Orthorhombic TaNb2Sb from first principles

TaNb2Sb was modelled from Nb3Sb (Pm-3n) by replacing 33.3% of the Nb by Ta in an ordered pattern.

Structure relaxed by r2SCAN in the program VASP. Relaxed separately: PBE (VASP), the machine-learned potential MACE-MPA-0 and LAK (VASP).

Computing times, on virtual CPUs of a shared server
Method | k-points | One run
r2SCAN (VASP) | 7×7×7 | 3.4 min on 2 CPUs
PBE (VASP) | 7×7×7 | 2.9 min on 2 CPUs
LAK (VASP) | 7×7×7 | 3.2 min on 4 CPUs
MACE-MPA-0 | n/a | under 1 s on 1 CPU
One run is the wall time to compute the 8-atom cell from scratch, at fixed geometry with those k-points, plus any analysis of its bands, orbitals and charges, which differs between methods.

The density of states is a broadened average over interpolated bands, and can be 20% or more from the value at the Fermi level itself.

The crystal is orthorhombic (Ama2). Its primitive cell in JSON:
{"lattice_angstrom": [[5.2823, 0.0, 0.0], [0.0, 5.2823, 0.0], [0.0, 0.0, 5.2666]], "species": ["Nb", "Nb", "Nb", "Nb", "Ta", "Ta", "Sb", "Sb"], "fractional": [[0.2503, 0.9988, 0.5], [0.9987, 0.5013, 0.25], [0.9987, 0.5013, 0.75], [0.5012, 0.2497, 0.0], [0.7495, 0.9986, 0.5], [0.5014, 0.7505, 0.0], [0.0011, 0.0009, 0.0], [0.4991, 0.4989, 0.5]]}

Method | Formation energy (eV/atom) | Volume per atom (Å³) | Bulk modulus (GPa) | Density of states within 0.4 eV of E_F (states/eV per atom)
r2SCAN | −0.293 | 18.37 | n/a | 0.49
PBE | −0.225 | 18.54 | n/a | 0.56
MACE-MPA-0 | −0.235 | 18.69 | 214 | n/a
LAK | −0.274 | 19.27 | n/a | 0.48

It has no band gap in r2SCAN, and the states at the Fermi level are mainly Nb d and Ta d.

At 0 K, MACE-MPA-0 finds no imaginary vibration in a supercell of 64 atoms.